Computed properties of ZrMoO2 (P-6)

ZrMoO2 was modelled from TiWO2 (P-6; itself made from TaN by substitution) by replacing Ti by Zr, then replacing W by Mo.

Method
PBE: plane-wave DFT (VASP), gave the structure
r2SCAN: meta-GGA DFT (VASP), at the PBE geometry

Computing times, on virtual CPUs of a shared server
Method | k-points | One run
PBE (VASP) | 7×7×5 | 2.6 min on 2 CPUs
r2SCAN (VASP) | 7×7×5 | 4 min on 4 CPUs
One run is the wall time to compute the 12-atom cell from scratch, at fixed geometry with those k-points, plus any analysis of its bands, orbitals and charges, which differs between methods.

A machine-learned potential finds that this structure, once disturbed, distorts and gains at least 142 meV per atom. The density of states is a broadened average over interpolated bands, and can be 20% or more from the value at the Fermi level itself.

Properties
Property | Method and value
Formation energy (eV/atom) | PBE gives −1.624
Volume per atom (Å³) | PBE gives 12.12
Density of states within 0.4 eV of E_F (states/eV per atom) | PBE gives 0.66, r2SCAN gives 0.58

It has no band gap in PBE, and the states at the Fermi level are mainly Mo d. The machine-learned potential CHGNet 0.3.0 has no result, as it relaxes the parent to another structure.

Structure
data_ZrMoO2
_symmetry_space_group_name_H-M 'P-6'
_symmetry_Int_Tables_number 174
_cell_length_a 4.992
_cell_length_b 4.992
_cell_length_c 6.738
_cell_angle_alpha 90
_cell_angle_beta 90
_cell_angle_gamma 120
loop_
_atom_site_label
_atom_site_fract_x
_atom_site_fract_y
_atom_site_fract_z
O1 0.0076 0.4219 0.2461
Zr1 0 0 0.2585
Zr2 0.6667 0.3333 0
Mo1 0.3333 0.6667 0
Mo2 0.3333 0.6667 0.5
Mo3 0.6667 0.3333 0.5